Relaxed structures: MgGeN2

In MgGeN2, every Ge atom was replaced by Si or Sn. Each began in the structure of MgGeN2, and the atoms and the lattice relaxed within its symmetry.

MgSnN2 (P3m1), relaxed in PBEsol (VASP):
{"group": "P3m1", "cell": {"a": 3.42, "c": 5.543}, "sites": [["Mg", "1a", 0, 0, 0.4868], ["N", "1a", 0, 0, 0.8732], ["N", "1c", "2/3", "1/3", 0.3799], ["Sn", "1c", "2/3", "1/3", 0.0201]]}

MgSiN2 (P3m1), held on the lattice of MgGeN2, relaxed in PBEsol (VASP):
{"group": "P3m1", "cell": {"a": 3.209, "c": 5.369}, "sites": [["Mg", "1a", 0, 0, 0.4831], ["N", "1a", 0, 0, 0.9058], ["N", "1c", "2/3", "1/3", 0.3403], ["Si", "1c", "2/3", "1/3", 0.0308]]}
